Relaxed structures: NiAs2

A uniaxial stress strained NiAs2 along [001]. Positive strain is tensile. The atoms and the rest of the lattice relaxed, so that the only stress is the imposed one.

NiAs2 (C2/c), +1% uniaxial strain along [001], relaxed in PBEsol (VASP):
{"group": "C2/c", "cell": {"a": 6.583, "b": 5.91, "c": 5.994, "beta": 118.12}, "sites": [["As", "8f", 0.2126, 0.394, 0.3347], ["Ni", "4c", 0.25, 0.25, 0]]}

NiAs2 (C2/c), +2% uniaxial strain along [001], relaxed in PBEsol (VASP):
{"group": "C2/c", "cell": {"a": 6.562, "b": 5.898, "c": 6.053, "beta": 118.19}, "sites": [["As", "8f", 0.2135, 0.3934, 0.3347], ["Ni", "4c", 0.25, 0.25, 0]]}

NiAs2 (C2/c), +3% uniaxial strain along [001], relaxed in PBEsol (VASP):
{"group": "C2/c", "cell": {"a": 6.545, "b": 5.887, "c": 6.113, "beta": 118.3}, "sites": [["As", "8f", 0.2143, 0.3927, 0.3347], ["Ni", "4c", 0.25, 0.25, 0]]}

NiAs2 (C2/c), +3% uniaxial strain along [001], other dimensions held, relaxed in PBEsol (VASP):
{"group": "C2/c", "cell": {"a": 6.644, "b": 5.924, "c": 6.112, "beta": 118.77}, "sites": [["As", "8f", 0.2121, 0.3931, 0.3339], ["Ni", "4c", 0.25, 0.25, 0]]}
